Hexagonal CaCu2Si from first principles

The starting structure is a calculated one from the Alexandria database (agm002187136).

How was it computed?
Our DFT code relaxed the cell in r2SCAN, with our DFT code's soft PAW datasets, plane waves to 500 eV, Gaussian smearing of 0.1 eV. A copy was also relaxed with the hybrid HSE06 (our DFT code) and PBEsol (our DFT code).

Computing times, on virtual CPUs of a shared AMD EPYC server
Method | k-points | One run
r2SCAN (our DFT code) | 11×11×4 | 46 s on 1 CPU
PBEsol (our DFT code) | 11×11×4 | 29 s on 1 CPU
r2SCAN+SOC (our DFT code) | 11×11×4 | 52 s on 2 CPUs
HSE06 (our DFT code) | 9×9×3 | 39 s on 6 CPUs
One run is the wall time to compute the 8-atom cell from scratch, at fixed geometry with those k-points, plus any analysis of its bands, orbitals and charges, which differs between methods.

The resistivity is only the part that phonons cause in a perfect, ordered crystal, by the Boltzmann equation with harmonic phonons and no thermal expansion. In tests, half of 74 compounds measured 1.1 to 2 times r2SCAN's value, or 1.2 to 2.1 times PBEsol's, in part from their defects. A quarter measured more, carbides often several times as much, and a few about a third less than was computed. The mean over directions is the inverse of the mean conductivity, and is near a polycrystal's value. HSE06 tends to make a metal's bands too wide and its moments too large, so a GGA is often nearer to measurement.

Where are the atoms?
Hexagonal, P63/mmc (No. 194), with a = 4.069 Å, c = 9.896 Å
Si 2a (0, 0, 0)
Ca 2c (1/3, 2/3, 1/4)
Cu 4f (2/3, 1/3, 0.044)

What is known of its stability?
At 0 K, r2SCAN finds no imaginary vibration in a supercell of 256 atoms.

What does the calculation predict?
Property | Method and value
Formation energy (eV/atom) | r2SCAN gives −0.344, HSE06 gives −0.309, PBEsol gives −0.338
Volume per atom (Å³) | r2SCAN gives 17.74, HSE06 gives 18.19, PBEsol gives 17.38
Resistivity from phonons at 300 K (mean over directions), in μΩ cm | r2SCAN gives 12.3, PBEsol gives 12.0
Bulk modulus (GPa) | HSE06 gives 67, PBEsol gives 73

It has no band gap in r2SCAN. It has none in HSE06 either. OFR2 in the program VASP has no result, as it failed a test of convergence.